Relaxed structures: Cd2SnS2Se

In Cd2SnS2Se, one Sn atom in 5 was replaced by Al, Ga or Ag. All runs used one cell of 30 atoms, in which the atoms and the lattice relaxed.

Cd2SnS2Se (I4mm), relaxed in PBEsol:
{"group": "I4mm", "cell": {"a": 3.954, "c": 16.748}, "sites": [["Cd", "2a", 0, 0, 0.0018], ["Cd", "2a", 0, 0, 0.6688], ["S", "2a", 0, 0, 0.1658], ["S", "2a", 0, 0, 0.8306], ["Se", "2a", 0, 0, 0.505], ["Sn", "2a", 0, 0, 0.328]]}

Al substituting for Sn in Cd2SnS2Se (I4mm), 1 in 5, relaxed in PBEsol:
{"group": "I4", "cell": {"a": 8.755, "c": 16.805}, "sites": [["Al", "2a", 0, 0, 0.4783], ["Cd", "2a", 0, 0, 0.1375], ["Cd", "2a", 0, 0, 0.809], ["Cd", "8c", 0.0992, 0.2987, 0.2986], ["Cd", "8c", 0.0997, 0.2968, 0.6301], ["S", "2a", 0, 0, 0.6195], ["S", "2a", 0, 0, 0.9712], ["S", "8c", 0.0942, 0.2985, 0.1329], ["S", "8c", 0.102, 0.2592, 0.4685], ["Se", "2a", 0, 0, 0.307], ["Se", "8c", 0.0971, 0.2982, 0.7925], ["Sn", "8c", 0.0987, 0.3064, 0.9719]]}

Al substituting for Sn in Cd2SnS2Se (I4mm), 1 in 5, relaxed in r2SCAN (doubtful: this method may have relaxed the cell to another structure than the given one):
{"group": "I4", "cell": {"a": 8.763, "c": 17.735}, "sites": [["Al", "2a", 0, 0, 0.4916], ["Cd", "2a", 0, 0, 0.1309], ["Cd", "2a", 0, 0, 0.8156], ["Cd", "8c", 0.0996, 0.2958, 0.3111], ["Cd", "8c", 0.1005, 0.2994, 0.6354], ["S", "2a", 0, 0, 0.6207], ["S", "2a", 0, 0, 0.9711], ["S", "8c", 0.0989, 0.3034, 0.1208], ["S", "8c", 0.1032, 0.2487, 0.4675], ["Se", "2a", 0, 0, 0.2825], ["Se", "8c", 0.097, 0.3005, 0.7881], ["Sn", "8c", 0.101, 0.3096, 0.974]]}

Ga substituting for Sn in Cd2SnS2Se (I4mm), 1 in 5, relaxed in PBEsol:
{"group": "I4", "cell": {"a": 8.758, "c": 16.788}, "sites": [["Cd", "2a", 0, 0, 0.1368], ["Cd", "2a", 0, 0, 0.8066], ["Cd", "8c", 0.0994, 0.2985, 0.2991], ["Cd", "8c", 0.0997, 0.298, 0.6301], ["Ga", "2a", 0, 0, 0.4793], ["S", "2a", 0, 0, 0.6225], ["S", "2a", 0, 0, 0.9708], ["S", "8c", 0.0956, 0.2991, 0.1327], ["S", "8c", 0.1026, 0.2673, 0.4685], ["Se", "2a", 0, 0, 0.3035], ["Se", "8c", 0.0973, 0.2987, 0.7928], ["Sn", "8c", 0.0973, 0.3055, 0.9718]]}

Ga substituting for Sn in Cd2SnS2Se (I4mm), 1 in 5, relaxed in r2SCAN (doubtful: this method may have relaxed the cell to another structure than the given one):
{"group": "I4", "cell": {"a": 8.766, "c": 17.708}, "sites": [["Cd", "2a", 0, 0, 0.1318], ["Cd", "2a", 0, 0, 0.8144], ["Cd", "8c", 0.0997, 0.2961, 0.3117], ["Cd", "8c", 0.1007, 0.3001, 0.6349], ["Ga", "2a", 0, 0, 0.4911], ["S", "2a", 0, 0, 0.6219], ["S", "2a", 0, 0, 0.9704], ["S", "8c", 0.0988, 0.3026, 0.1208], ["S", "8c", 0.1038, 0.2556, 0.4676], ["Se", "2a", 0, 0, 0.2837], ["Se", "8c", 0.0971, 0.3006, 0.7879], ["Sn", "8c", 0.0997, 0.3079, 0.9738]]}

Ag substituting for Sn in Cd2SnS2Se (I4mm), 1 in 5, relaxed in PBEsol:
{"group": "I4", "cell": {"a": 8.772, "c": 16.596}, "sites": [["Ag", "2a", 0, 0, 0.4703], ["Cd", "2a", 0, 0, 0.1352], ["Cd", "2a", 0, 0, 0.7931], ["Cd", "8c", 0.0996, 0.2958, 0.6298], ["Cd", "8c", 0.0997, 0.2984, 0.2999], ["S", "2a", 0, 0, 0.6299], ["S", "2a", 0, 0, 0.9688], ["S", "8c", 0.0996, 0.2999, 0.4686], ["S", "8c", 0.0998, 0.2993, 0.1345], ["Se", "2a", 0, 0, 0.3032], ["Se", "8c", 0.1001, 0.3003, 0.7956], ["Sn", "8c", 0.1005, 0.3027, 0.9716]]}

Ag substituting for Sn in Cd2SnS2Se (I4mm), 1 in 5, relaxed in r2SCAN:
{"group": "I4", "cell": {"a": 8.89, "c": 16.729}, "sites": [["Ag", "2a", 0, 0, 0.4704], ["Cd", "2a", 0, 0, 0.1344], ["Cd", "2a", 0, 0, 0.7943], ["Cd", "8c", 0.0993, 0.2946, 0.6298], ["Cd", "8c", 0.0997, 0.2983, 0.3001], ["S", "2a", 0, 0, 0.6326], ["S", "2a", 0, 0, 0.9687], ["S", "8c", 0.0985, 0.3024, 0.4688], ["S", "8c", 0.1005, 0.2991, 0.1344], ["Se", "2a", 0, 0, 0.3006], ["Se", "8c", 0.1004, 0.3008, 0.7944], ["Sn", "8c", 0.101, 0.3024, 0.9723]]}
